Relaxed structures: GaAlSe3

Biaxial strain was applied to GaAlSe3 in the (010) plane. Positive strain is tensile. Indices refer to the conventional cell of the ordered crystal (Cmc21). The atoms and the rest of the lattice relaxed, so that the only stress is the imposed one.

GaAlSe3 (Cmc21), relaxed in rev-vdW-DF2 (VASP):
{"group": "Cmc2_1", "cell": {"a": 3.812, "b": 19.489, "c": 6.229}, "sites": [["Al", "4a", 0, 0.3314, 0.5625], ["Ga", "4a", 0, 0.1202, 0.5006], ["Se", "4a", 0, 0.1061, 0.8806], ["Se", "4a", 0, 0.2283, 0.2938], ["Se", "4a", 0, 0.435, 0.8289]]}

GaAlSe3 (Cmc21), -1.2% biaxial strain in the (010) plane, relaxed in r2SCAN+D3(BJ) (VASP):
{"group": "Cmc2_1", "cell": {"a": 3.734, "b": 19.61, "c": 6.104}, "sites": [["Al", "4a", 0, 0.3306, 0.9367], ["Ga", "4a", 0, 0.12, 0.0014], ["Se", "4a", 0, 0.1082, 0.6207], ["Se", "4a", 0, 0.2274, 0.2031], ["Se", "4a", 0, 0.4346, 0.6717]]}

GaAlSe3 (Cmc21), -1.2% biaxial strain in the (010) plane, relaxed in rev-vdW-DF2 (VASP):
{"group": "Cmc2_1", "cell": {"a": 3.766, "b": 19.639, "c": 6.155}, "sites": [["Al", "4a", 0, 0.3313, 0.9368], ["Ga", "4a", 0, 0.1204, 0.0004], ["Se", "4a", 0, 0.106, 0.6187], ["Se", "4a", 0, 0.2282, 0.2057], ["Se", "4a", 0, 0.4355, 0.6721]]}

GaAlSe3 (Cmc21), +1.2% biaxial strain in the (010) plane, relaxed in r2SCAN+D3(BJ) (VASP):
{"group": "Cmc2_1", "cell": {"a": 3.824, "b": 19.339, "c": 6.252}, "sites": [["Al", "4a", 0, 0.3309, 0.9387], ["Ga", "4a", 0, 0.1204, 0.9991], ["Se", "4a", 0, 0.1083, 0.6222], ["Se", "4a", 0, 0.2279, 0.205], ["Se", "4a", 0, 0.433, 0.6686]]}

GaAlSe3 (Cmc21), +1.2% biaxial strain in the (010) plane, relaxed in rev-vdW-DF2 (VASP):
{"group": "Cmc2_1", "cell": {"a": 3.858, "b": 19.341, "c": 6.304}, "sites": [["Al", "4a", 0, 0.3315, 0.9383], ["Ga", "4a", 0, 0.12, 0.9985], ["Se", "4a", 0, 0.1062, 0.6201], ["Se", "4a", 0, 0.2284, 0.2066], ["Se", "4a", 0, 0.4346, 0.67]]}

GaAlSe3 (Cmc21), +2.4% biaxial strain in the (010) plane, relaxed in r2SCAN+D3(BJ) (VASP):
{"group": "Cmc2_1", "cell": {"a": 3.87, "b": 19.217, "c": 6.326}, "sites": [["Al", "4a", 0, 0.3311, 0.9398], ["Ga", "4a", 0, 0.1207, 0.9982], ["Se", "4a", 0, 0.1084, 0.623], ["Se", "4a", 0, 0.2282, 0.2058], ["Se", "4a", 0, 0.4323, 0.6669]]}

GaAlSe3 (Cmc21), +2.4% biaxial strain in the (010) plane, relaxed in rev-vdW-DF2 (VASP):
{"group": "Cmc2_1", "cell": {"a": 3.904, "b": 19.179, "c": 6.379}, "sites": [["Al", "4a", 0, 0.3318, 0.9392], ["Ga", "4a", 0, 0.1196, 0.9978], ["Se", "4a", 0, 0.106, 0.6209], ["Se", "4a", 0, 0.2285, 0.2069], ["Se", "4a", 0, 0.4345, 0.6688]]}

GaAlSe3 (Cmc21), +2.4% biaxial strain in the (010) plane, other dimensions held, relaxed in r2SCAN+D3(BJ) (VASP):
{"group": "Cmc2_1", "cell": {"a": 3.87, "b": 19.472, "c": 6.326}, "sites": [["Al", "4a", 0, 0.3304, 0.9396], ["Ga", "4a", 0, 0.1218, 0.9985], ["Se", "4a", 0, 0.1098, 0.6232], ["Se", "4a", 0, 0.2281, 0.2053], ["Se", "4a", 0, 0.4306, 0.667]]}

GaAlSe3 (Cmc21), +2.4% biaxial strain in the (010) plane, other dimensions held, relaxed in rev-vdW-DF2 (VASP):
{"group": "Cmc2_1", "cell": {"a": 3.904, "b": 19.49, "c": 6.379}, "sites": [["Al", "4a", 0, 0.3309, 0.9392], ["Ga", "4a", 0, 0.1211, 0.998], ["Se", "4a", 0, 0.1078, 0.621], ["Se", "4a", 0, 0.2285, 0.2065], ["Se", "4a", 0, 0.4323, 0.6688]]}
